Relaxed structures: PdNiSi2

A uniaxial stress strained PdNiSi2 along [010]. Positive strain is tensile. Indices refer to the conventional cell of the ordered crystal (Pmn21). The atoms and the rest of the lattice relaxed, so that the only stress is the imposed one.

PdNiSi2 (Pmn21), -1.5% uniaxial strain along [010], relaxed in PBE (VASP):
{"group": "Pmn2_1", "cell": {"a": 3.44, "b": 5.354, "c": 5.922}, "sites": [["Ni", "2a", 0, 0.2556, 0.6931], ["Pd", "2a", 0, 0.7603, 0.8141], ["Si", "2a", 0, 0.4306, 0.0758], ["Si", "2a", 0, 0.9175, 0.4171]]}

PdNiSi2 (Pmn21), -3% uniaxial strain along [010], relaxed in PBE (VASP):
{"group": "Pmn2_1", "cell": {"a": 3.473, "b": 5.272, "c": 5.926}, "sites": [["Ni", "2a", 0, 0.2564, 0.6926], ["Pd", "2a", 0, 0.7608, 0.8138], ["Si", "2a", 0, 0.4303, 0.0779], ["Si", "2a", 0, 0.9164, 0.4157]]}

PdNiSi2 (Pmn21), -4.5% uniaxial strain along [010], relaxed in PBE (VASP):
{"group": "Pmn2_1", "cell": {"a": 3.516, "b": 5.191, "c": 5.922}, "sites": [["Ni", "2a", 0, 0.2574, 0.6922], ["Pd", "2a", 0, 0.7614, 0.8135], ["Si", "2a", 0, 0.4299, 0.0806], ["Si", "2a", 0, 0.9152, 0.4137]]}

PdNiSi2 (Pmn21), -4.5% uniaxial strain along [010], other dimensions held, relaxed in PBE (VASP):
{"group": "Pmn2_1", "cell": {"a": 3.408, "b": 5.191, "c": 5.921}, "sites": [["Ni", "2a", 0, 0.2579, 0.691], ["Pd", "2a", 0, 0.7623, 0.8148], ["Si", "2a", 0, 0.4297, 0.0769], ["Si", "2a", 0, 0.9135, 0.4173]]}
